Relaxed structures: Ni2InSb

A uniaxial stress strained Ni2InSb along [100]. Positive strain is tensile. Indices refer to the conventional cell of the ordered crystal (Pmn21). The atoms and the rest of the lattice relaxed, so that the only stress is the imposed one.

Ni2InSb (Pmn21), relaxed in PBE (VASP):
{"group": "Pmn2_1", "cell": {"a": 3.799, "b": 6.032, "c": 5.989}, "sites": [["In", "2a", 0, 0.9528, 0.3948], ["Ni", "2a", 0, 0.2822, 0.6854], ["Ni", "2a", 0, 0.7421, 0.8227], ["Sb", "2a", 0, 0.4308, 0.0971]]}

Ni2InSb (Pmn21), -1% uniaxial strain along [100], relaxed in PBE (VASP):
{"group": "Pmn2_1", "cell": {"a": 3.761, "b": 6.055, "c": 6.026}, "sites": [["In", "2a", 0, 0.9537, 0.3968], ["Ni", "2a", 0, 0.2819, 0.6856], ["Ni", "2a", 0, 0.741, 0.8228], ["Sb", "2a", 0, 0.4307, 0.0947]]}

Ni2InSb (Pmn21), +1% uniaxial strain along [100], relaxed in PBE (VASP):
{"group": "Pmn2_1", "cell": {"a": 3.837, "b": 6.058, "c": 5.888}, "sites": [["In", "2a", 0, 0.9505, 0.3905], ["Ni", "2a", 0, 0.2839, 0.682], ["Ni", "2a", 0, 0.7435, 0.8263], ["Sb", "2a", 0, 0.4286, 0.1012]]}

Ni2InSb (Pmn21), +2% uniaxial strain along [100], relaxed in PBE (VASP):
{"group": "Pmn2_1", "cell": {"a": 3.875, "b": 6.13, "c": 5.728}, "sites": [["In", "2a", 0, 0.947, 0.3837], ["Ni", "2a", 0, 0.2871, 0.6754], ["Ni", "2a", 0, 0.7453, 0.8337], ["Sb", "2a", 0, 0.424, 0.1072]]}

Ni2InSb (Pmn21), +2% uniaxial strain along [100], other dimensions held, relaxed in PBE (VASP):
{"group": "Pmn2_1", "cell": {"a": 3.875, "b": 6.034, "c": 5.989}, "sites": [["In", "2a", 0, 0.9532, 0.393], ["Ni", "2a", 0, 0.2826, 0.6871], ["Ni", "2a", 0, 0.7419, 0.8204], ["Sb", "2a", 0, 0.4323, 0.0996]]}
